Relaxed structures: RuSn2

Biaxial strain was applied to RuSn2 in the (100) plane. Positive strain is tensile. The atoms and the rest of the lattice relaxed, so that the only stress is the imposed one.

RuSn2 (I4/mcm), -1.6% biaxial strain in the (100) plane, relaxed in r2SCAN:
{"group": "Ibam", "cell": {"a": 6.279, "b": 6.457, "c": 5.675}, "sites": [["Ru", "4a", 0, 0, 0.25], ["Sn", "8j", 0.1615, 0.3362, 0]]}

RuSn2 (I4/mcm), -1.6% biaxial strain in the (100) plane, relaxed in PBEsol:
{"group": "Ibam", "cell": {"a": 6.255, "b": 6.436, "c": 5.617}, "sites": [["Ru", "4a", 0, 0, 0.25], ["Sn", "8j", 0.1609, 0.3366, 0]]}

RuSn2 (I4/mcm), -1.6% biaxial strain in the (100) plane, relaxed in HSE06:
{"group": "Ibam", "cell": {"a": 6.23, "b": 6.407, "c": 5.675}, "sites": [["Ru", "4a", 0, 0, 0.25], ["Sn", "8j", 0.1625, 0.3352, 0]]}

RuSn2 (I4/mcm), -0.8% biaxial strain in the (100) plane, relaxed in r2SCAN:
{"group": "Ibam", "cell": {"a": 6.33, "b": 6.419, "c": 5.721}, "sites": [["Ru", "4a", 0, 0, 0.25], ["Sn", "8j", 0.1625, 0.3365, 0]]}

RuSn2 (I4/mcm), -0.8% biaxial strain in the (100) plane, relaxed in PBEsol:
{"group": "Ibam", "cell": {"a": 6.306, "b": 6.396, "c": 5.663}, "sites": [["Ru", "4a", 0, 0, 0.25], ["Sn", "8j", 0.1619, 0.3369, 0]]}

RuSn2 (I4/mcm), -0.8% biaxial strain in the (100) plane, relaxed in HSE06:
{"group": "Ibam", "cell": {"a": 6.28, "b": 6.368, "c": 5.721}, "sites": [["Ru", "4a", 0, 0, 0.25], ["Sn", "8j", 0.1634, 0.3355, 0]]}

RuSn2 (I4/mcm), +0.8% biaxial strain in the (100) plane, relaxed in r2SCAN:
{"group": "Ibam", "cell": {"a": 6.343, "b": 6.432, "c": 5.813}, "sites": [["Ru", "4a", 0, 0, 0.25], ["Sn", "8j", 0.1632, 0.3358, 0.5]]}

RuSn2 (I4/mcm), +0.8% biaxial strain in the (100) plane, relaxed in PBEsol:
{"group": "Ibam", "cell": {"a": 6.318, "b": 6.408, "c": 5.754}, "sites": [["Ru", "4a", 0, 0, 0.25], ["Sn", "8j", 0.1627, 0.3362, 0.5]]}

RuSn2 (I4/mcm), +0.8% biaxial strain in the (100) plane, relaxed in HSE06:
{"group": "Ibam", "cell": {"a": 6.295, "b": 6.382, "c": 5.813}, "sites": [["Ru", "4a", 0, 0, 0.25], ["Sn", "8j", 0.1643, 0.3348, 0.5]]}

RuSn2 (I4/mcm), +1.6% biaxial strain in the (100) plane, relaxed in r2SCAN:
{"group": "Ibam", "cell": {"a": 6.304, "b": 6.483, "c": 5.859}, "sites": [["Ru", "4a", 0, 0, 0.25], ["Sn", "8j", 0.1632, 0.3348, 0.5]]}

RuSn2 (I4/mcm), +1.6% biaxial strain in the (100) plane, relaxed in PBEsol:
{"group": "Ibam", "cell": {"a": 6.278, "b": 6.459, "c": 5.8}, "sites": [["Ru", "4a", 0, 0, 0.25], ["Sn", "8j", 0.1625, 0.3352, 0.5]]}

RuSn2 (I4/mcm), +1.6% biaxial strain in the (100) plane, relaxed in HSE06:
{"group": "Ibam", "cell": {"a": 6.262, "b": 6.432, "c": 5.859}, "sites": [["Ru", "4a", 0, 0, 0.25], ["Sn", "8j", 0.1643, 0.3341, 0.5]]}

RuSn2 (I4/mcm), +1.6% biaxial strain in the (100) plane, other dimensions held, relaxed in r2SCAN:
{"group": "Ibam", "cell": {"a": 6.381, "b": 6.483, "c": 5.859}, "sites": [["Ru", "4a", 0, 0, 0.25], ["Sn", "8j", 0.1637, 0.3353, 0.5]]}

RuSn2 (I4/mcm), +1.6% biaxial strain in the (100) plane, other dimensions held, relaxed in PBEsol:
{"group": "Ibam", "cell": {"a": 6.357, "b": 6.459, "c": 5.8}, "sites": [["Ru", "4a", 0, 0, 0.25], ["Sn", "8j", 0.1632, 0.3357, 0.5]]}

RuSn2 (I4/mcm), +1.6% biaxial strain in the (100) plane, other dimensions held, relaxed in HSE06:
{"group": "Ibam", "cell": {"a": 6.331, "b": 6.432, "c": 5.859}, "sites": [["Ru", "4a", 0, 0, 0.25], ["Sn", "8j", 0.1648, 0.3343, 0.5]]}
